Crystal record: Cs4H3F (Pm-3m)

This crystal was derived from RbF (Fm-3m) by replacing 75% of the F by H in an ordered pattern, then replacing Rb by Cs.

VASP relaxed the cell in PBEsol, with PBE PAW potentials (H, F, Cs_sv), a 520 eV cutoff, Gaussian smearing of 0.1 eV. That geometry also served for G0W0@PBE (VASP). A copy was also relaxed with the machine-learned potential PET-MAD-S 1.6 and r2SCAN (GPAW).

Computing times, on virtual CPUs of a shared server
Method | k-points | One run
PBEsol (VASP) | 4×4×4 | not given
r2SCAN (GPAW) | 4×4×4 | 3.3 min on 4 CPUs
HSE06 (VASP) | 3×3×3 | not given
G0W0@PBE (VASP) | 2×2×2 | not given
PET-MAD-S 1.6 | n/a | 2.5 s on 1 CPU
One run is the wall time to compute the 8-atom cell from scratch, at fixed geometry with those k-points, plus any analysis of its bands, orbitals and charges, which differs between methods.

The G0W0@PBE gap is rough, as its k-mesh is coarse.

The crystal is cubic (Pm-3m). Its primitive cell in extended XYZ format, in Å:
8
Lattice="0 -6.1462 0 -6.1462 0 0 0 0 -6.1462" pbc="T T T"
H -3.073 -3.073 -3.073
H 0 -3.073 0
H -3.073 0 0
F 0 0 -3.073
Cs 0 0 0
Cs -3.073 0 -3.073
Cs 0 -3.073 -3.073
Cs -3.073 -3.073 0

At 0 K, PBEsol finds no imaginary vibration at the zone centre.

Band gap (eV): PBEsol gives 1.97, G0W0@PBE gives 4.19, r2SCAN gives 2.61
Formation energy (eV/atom): PBEsol gives −0.811, PET-MAD-S 1.6 gives −0.889, r2SCAN gives −0.903
Volume per atom (Å³): PBEsol gives 29.02, PET-MAD-S 1.6 gives 30.32, r2SCAN gives 30.50
Bulk modulus (GPa): PBEsol gives 13, PET-MAD-S 1.6 gives 12
Harmonic-mean electron mass (m_e): PBEsol gives 0.425, r2SCAN gives 0.456
Harmonic-mean hole mass (m_e): PBEsol gives 0.57, r2SCAN gives 0.69
Shear modulus (GPa): PBEsol gives 9, PET-MAD-S 1.6 gives 9

In PBEsol the gap is direct; the valence edge is mainly H s and Cs p; the conduction edge is mainly Cs d and Cs s.